Relaxed structures: AgAlSSe

The amount of Zn in strained AgAlSSe was varied, by putting it in place of one Al atom in cells of 52, 28 and 16 atoms. In each cell the atoms and the lattice normal to the strained plane relaxed.

Zn substituting for Al in AgAlSSe (R3m), under +3% of biaxial strain in the (0001) plane (on the ordered crystal's own axes), 7.69% Zn, relaxed in PBE:
{"group": "R3", "cell": {"a": 15.174, "c": 19.605}, "sites": [["Ag", "3a", 0, 0, 0.3305], ["Ag", "9b", 0.0247, 0.5889, 0.9974], ["Ag", "9b", 0.0511, 0.1805, 0.6642], ["Ag", "9b", 0.1035, 0.3584, 0.9958], ["Ag", "9b", 0.1786, 0.1269, 0.9933], ["Al", "9b", 0.0251, 0.5862, 0.5246], ["Al", "9b", 0.0519, 0.1787, 0.1924], ["Al", "9b", 0.0995, 0.3605, 0.5237], ["Al", "9b", 0.1799, 0.1306, 0.5252], ["S", "3a", 0, 0, 0.9724], ["S", "9b", 0.0259, 0.591, 0.6365], ["S", "9b", 0.0513, 0.1797, 0.304], ["S", "9b", 0.102, 0.3593, 0.6355], ["S", "9b", 0.1786, 0.1281, 0.6368], ["Se", "3a", 0, 0, 0.4776], ["Se", "9b", 0.0243, 0.5883, 0.1442], ["Se", "9b", 0.054, 0.1875, 0.8087], ["Se", "9b", 0.1049, 0.3584, 0.1439], ["Se", "9b", 0.1782, 0.1272, 0.1443], ["Zn", "3a", 0, 0, 0.858]]}

Zn substituting for Al in AgAlSSe (R3m), under +3% of biaxial strain in the (0001) plane (on the ordered crystal's own axes), 14.3% Zn, relaxed in PBE:
{"group": "R3", "cell": {"a": 11.134, "c": 19.611}, "sites": [["Ag", "3a", 0, 0, 0.0892], ["Ag", "9b", 0.0478, 0.2399, 0.7536], ["Ag", "9b", 0.1431, 0.713, 0.0889], ["Al", "9b", 0.0425, 0.2383, 0.2271], ["Al", "9b", 0.1466, 0.7186, 0.5595], ["S", "3a", 0, 0, 0.4445], ["S", "9b", 0.049, 0.2384, 0.115], ["S", "9b", 0.1436, 0.7138, 0.4472], ["Se", "3a", 0, 0, 0.9401], ["Se", "9b", 0.0497, 0.2483, 0.6081], ["Se", "9b", 0.1392, 0.711, 0.9397], ["Zn", "3a", 0, 0, 0.5591]]}

Zn substituting for Al in AgAlSSe (R3m), under +3% of biaxial strain in the (0001) plane (on the ordered crystal's own axes), 25% Zn, relaxed in PBE:
{"group": "R3m", "cell": {"a": 8.417, "c": 19.634}, "sites": [["Ag", "3a", 0, 0, 0.5155], ["Ag", "9b", 0.0023, 0.5012, 0.517], ["Al", "9b", 0.1716, 0.3432, 0.3228], ["S", "3a", 0, 0, 0.8731], ["S", "9b", 0.0008, 0.5004, 0.8764], ["Se", "3a", 0, 0, 0.3674], ["Se", "9b", 0.0081, 0.5041, 0.3691], ["Zn", "3a", 0, 0, 0.9881]]}
